Crystal record: Lu3Eu2Si3 (P63/mcm)

The starting structure is that of Lu5Ge3 (P63/mcm), with the Lu on one of its sites replaced by Eu, and Ge replaced by Si.

VASP relaxed the atoms and the lattice in PBE+U, with PBE PAW potentials (Si, Eu, Lu_3), a 520 eV cutoff, Gaussian smearing of 0.1 eV, U = 6 eV on Eu f and 4×4×4 k-points along the computed cell's own vectors. The spins are collinear and spin–orbit coupling is left out, so no moment has an orbital part. An atom's moment is the part within a sphere round it, so the atoms' moments needn't add up to the cell's. In a test, a search of spin orders like the one below ended with antiparallel spins for three in four known antiferromagnets, and with parallel ones for seven in eight ferromagnets.

Computing times, on virtual CPUs of a shared Intel Xeon server
Method | k-points | Work | Runs | Total CPU time
PBE+U (VASP) | 4×4×4 | 1 cell of 16 atoms, relaxed | 5 | 7 h
A total includes any relaxation, mostly from another method's geometry, and further runs for band edges, spin states, other properties or references, whose cells and meshes can differ.

The PBE+U formation energy is against the pure elements, each relaxed by the same method, and has no fitted corrections. In a test on known compounds, such values lay typically 0.05 eV per atom from measured enthalpies, and over 0.18 in one case of ten. It doesn't show whether the crystal is stable against other compounds.

Net spin moment of the 16-atom cell: PBE+U gives 28.79 μB
Formation energy: PBE+U gives −0.444 eV/atom
Volume: PBE+U gives 25.62 Å³ per atom

In PBE+U the state given has parallel spins, and no gap or one of under 0.1 eV. Its spins started with sizes of 7 μB on Eu. The crystal was first relaxed from a start with parallel spins, and two other patterns of signs were then tried at that geometry. The first state is the one given. The nearest other had antiparallel spins that cancel, and lay within 1 meV per atom of Eu of it, above or below. So small a difference leaves the true order open. The relaxation kept the symmetry of the atoms and their starting spins. Any distortions of under 0.02 Å were then averaged out.

The crystal is hexagonal, P63/mcm (No. 193), with a = 8.575 Å, c = 6.436 Å. These and the sites are of the conventional cell, and the computed one has 16 atoms.

Element | Site | Position | Spin moment in PBE+U (μB)
Si | 6g | 0, 0.3764, 1/4 | −0.03
Eu | 4d | 1/3, 2/3, 0 | 6.71
Lu | 6g | 0, 0.7440, 1/4 | 0.05